Relaxed structures: HfWO5

One point defect at a time was put into HfWO5: W-on-Hf antisite; Xe interstitial; Li interstitial. The perfect cell has 28 atoms. Its lattice was held, and the atoms relaxed.

HfWO5 (Pmc21), relaxed in PBEsol (Quantum ESPRESSO):
{"group": "Pmc2_1", "cell": {"a": 3.75, "b": 6.2, "c": 11.428}, "sites": [["Hf", "2b", 0.5, 0.3514, 0.6524], ["O", "2a", 0, 0.1306, 0.3416], ["O", "2a", 0, 0.428, 0.6152], ["O", "2b", 0.5, 0.1152, 0.7656], ["O", "2b", 0.5, 0.156, 0.503], ["O", "2b", 0.5, 0.4006, 0.2757], ["W", "2b", 0.5, 0.1444, 0.3466]]}

A neutral W-on-Hf antisite in HfWO5 (Pmc21), 28-atom cell, spin-polarized, relaxed in PBEsol (Quantum ESPRESSO):
28
Lattice="-3.7503 6.1995 0 -3.7503 -6.1995 0 3.7503 0 11.4284" pbc="T T T"
O -5.626 -1.106 0.032
O -1.875 -1.013 0.146
O -3.637 -2.575 1.4
O -3.864 3.624 1.4
W -1.875 -2.15 1.794
Hf -5.626 -2.144 1.757
O -1.875 -0.773 3.021
O -5.626 -0.689 2.993
O -1.875 2.494 3.025
O -1.875 -3.564 3.163
O -3.751 0.862 3.782
O 0.001 0.862 3.782
W -1.875 0.916 3.908
W -5.626 0.968 3.908
O -1.875 -5.189 5.69
O -1.875 1.062 5.684
O -0.005 -3.582 7.06
O 0.005 2.617 7.06
Hf -1.875 -4.082 7.468
Hf -1.875 2.17 7.478
O -1.875 0.653 8.708
O -1.875 -2.516 8.824
O 1.875 0.661 8.781
O -1.875 3.672 8.93
W -1.875 -0.944 9.654
W 1.875 -0.934 9.748
O -3.751 -0.85 9.689
O 0.001 -0.85 9.689

A neutral Xe interstitial in HfWO5 (Pmc21), 28-atom cell, relaxed in PBEsol (Quantum ESPRESSO):
29
Lattice="-3.7503 6.1995 0 -3.7503 -6.1995 0 3.7503 0 11.4284" pbc="T T T"
O -1.875 -0.836 0.009
O -3.752 -2.485 1.258
O -3.749 3.714 1.258
Hf -5.626 -1.987 1.653
Hf -1.875 -2.042 1.709
O -1.875 -0.486 2.868
O -5.626 -0.601 3.028
O -1.875 2.616 2.961
O -1.875 -3.594 3.104
W -1.875 -5.183 3.928
O -3.749 0.944 3.866
O -0.002 0.944 3.866
W -1.875 1.106 3.859
O -1.875 1.474 5.608
O -1.875 -5.129 5.711
Xe -1.875 -1.642 5.779
O 0 -3.662 7.303
O 0 2.538 7.303
Hf -1.875 -4.18 7.588
Hf -1.875 2.041 7.594
O -1.875 0.312 8.491
O 1.875 0.337 8.563
O -1.875 -2.852 9.209
O -1.875 3.353 9.198
O -0.002 -1.07 9.576
O 0.002 5.13 9.576
W -1.875 -1.118 9.659
W 1.875 -1.122 9.686
O -1.875 -0.775 11.413

A neutral Li interstitial in HfWO5 (Pmc21), 28-atom cell, relaxed in PBEsol (Quantum ESPRESSO):
29
Lattice="-3.7503 6.1995 0 -3.7503 -6.1995 0 3.7503 0 11.4284" pbc="T T T"
O -5.626 -1.001 0.045
O -1.875 -0.935 0.12
O -3.734 -2.695 1.359
O -3.767 3.504 1.359
Hf -1.875 4.009 1.745
Hf -1.875 -2.183 1.76
O -5.626 -0.728 3.051
O -1.875 2.509 3.165
O -1.875 -0.878 3.281
O -1.875 -3.593 3.369
O -3.749 0.818 3.9
O -0.001 0.818 3.9
W -5.626 0.873 4.009
W -1.875 0.912 3.989
Li -1.875 -2.223 4.628
O -1.875 -5.281 5.797
O -1.875 1.031 5.767
O -0.028 -3.504 6.977
O 0.028 2.696 6.977
Hf -1.875 -4.017 7.517
Hf -1.875 2.262 7.476
O -1.875 0.758 8.724
O -1.875 -2.436 8.819
O 1.875 0.763 8.841
O -1.875 3.75 8.877
W -1.875 -0.854 9.679
W 1.875 -0.86 9.744
O -3.753 -0.787 9.662
O 0.003 -0.787 9.662
